Computed properties of ScNb3Al12 (P4mm)

This crystal was modelled from ScHf3Al12 (P4mm; itself made from ScHf3Ga12 by substitution) by replacing Hf by Nb.

Method
Structure relaxed by PBE in the program VASP. Relaxed separately: the machine-learned potential MACE-MPA-0 and r2SCAN (our DFT code).

Computing times, on virtual CPUs of a shared Intel Xeon (Granite Rapids) server
Method | k-points | One run
PBE (VASP) | 8×8×2 | not given
r2SCAN (our DFT code) | 8×8×2 | 52 s on 1 CPU
MACE-MPA-0 | n/a | under 1 s on 1 CPU
One run is the wall time to compute the 16-atom cell from scratch, at fixed geometry with those k-points, plus any analysis of its bands, orbitals and charges, which differs between methods.

The density of states is a broadened average over interpolated bands, and can be 20% or more from the value at the Fermi level itself.

Structure
Tetragonal, P4mm (No. 99), with a = 3.930 Å, c = 16.921 Å
Al 2c (0, 1/2, 0.0011), 2c (0, 1/2, 0.4979), 1b (1/2, 1/2, 0.8754), 1a (0, 0, 0.3740), 1a (0, 0, 0.6217), 1b (1/2, 1/2, 0.1229), 2c (0, 1/2, 0.7529), 2c (0, 1/2, 0.2490)
Sc 1b (1/2, 1/2, 0.6213)
Nb 1a (0, 0, 0.1219), 1a (0, 0, 0.8839), 1b (1/2, 1/2, 0.3770)

Properties
Formation energy (eV/atom): PBE gives −0.369, MACE-MPA-0 gives −0.365, r2SCAN gives −0.415
Volume per atom (Å³): PBE gives 16.33, MACE-MPA-0 gives 15.99, r2SCAN gives 16.08
Bulk modulus (GPa): MACE-MPA-0 gives 126
Density of states within 0.4 eV of E_F (states/eV per atom): PBE gives 0.34, r2SCAN gives 0.30

It has no band gap in PBE.

Stability
At 0 K, MACE-MPA-0 finds no imaginary vibration in a supercell of 64 atoms.